Relaxed structures: GeBi2Sb2Se7

Shear strain was applied to GeBi2Sb2Se7 between [1-100] and [0001]. The strain is the decrease of the right angle between them, in hundredths of a radian. Only the atoms relaxed in the strained cells.

GeBi2Sb2Se7 (P3m1), +1.5% shear strain between [1-100] and [0001], relaxed in rev-vdW-DF2 (VASP):
{"group": "Cm", "cell": {"a": 7.092, "b": 4.094, "c": 22.35, "beta": 90.86}, "sites": [["Bi", "2a", 0.1645, 0.5, 0.914], ["Bi", "2a", 0.3293, 0, 0.3428], ["Ge", "2a", 0, 0, 0.5025], ["Sb", "2a", 0.171, 0.5, 0.6571], ["Sb", "2a", 0.336, 0, 0.0854], ["Se", "2a", 0.0062, 0, 0.7261], ["Se", "2a", 0.1649, 0.5, 0.4315], ["Se", "2a", 0.1714, 0.5, 0.1546], ["Se", "2a", 0.3285, 0, 0.8412], ["Se", "2a", 0.3347, 0, 0.5728], ["Se", "2a", 0.4935, 0.5, 0.2703], ["Se", "2a", 0.5, 0.5, 0.0019]]}

GeBi2Sb2Se7 (P3m1), +3% shear strain between [1-100] and [0001], relaxed in rev-vdW-DF2 (VASP):
{"group": "Cm", "cell": {"a": 7.093, "b": 4.094, "c": 22.352, "beta": 91.72}, "sites": [["Bi", "2a", 0.1624, 0.5, 0.9141], ["Bi", "2a", 0.3254, 0, 0.343], ["Ge", "2a", 0.0005, 0, 0.5025], ["Sb", "2a", 0.1754, 0.5, 0.6568], ["Sb", "2a", 0.3386, 0, 0.0853], ["Se", "2a", 0.0123, 0, 0.7258], ["Se", "2a", 0.163, 0.5, 0.4316], ["Se", "2a", 0.1761, 0.5, 0.1545], ["Se", "2a", 0.3237, 0, 0.8414], ["Se", "2a", 0.3359, 0, 0.5727], ["Se", "2a", 0.4867, 0.5, 0.2705], ["Se", "2a", 0.5, 0.5, 0.0019]]}

GeBi2Sb2Se7 (P3m1), +4.5% shear strain between [1-100] and [0001], relaxed in rev-vdW-DF2 (VASP):
{"group": "Cm", "cell": {"a": 7.094, "b": 4.094, "c": 22.355, "beta": 92.58}, "sites": [["Bi", "2a", 0.1607, 0.5, 0.9141], ["Bi", "2a", 0.3213, 0, 0.3434], ["Ge", "2a", 0.0001, 0, 0.5026], ["Sb", "2a", 0.1793, 0.5, 0.6565], ["Sb", "2a", 0.3413, 0, 0.085], ["Se", "2a", 0.0003, 0, 0.0018], ["Se", "2a", 0.0184, 0, 0.7254], ["Se", "2a", 0.1612, 0.5, 0.4319], ["Se", "2a", 0.181, 0.5, 0.1541], ["Se", "2a", 0.3192, 0, 0.8415], ["Se", "2a", 0.3372, 0, 0.5726], ["Se", "2a", 0.4801, 0.5, 0.2711]]}
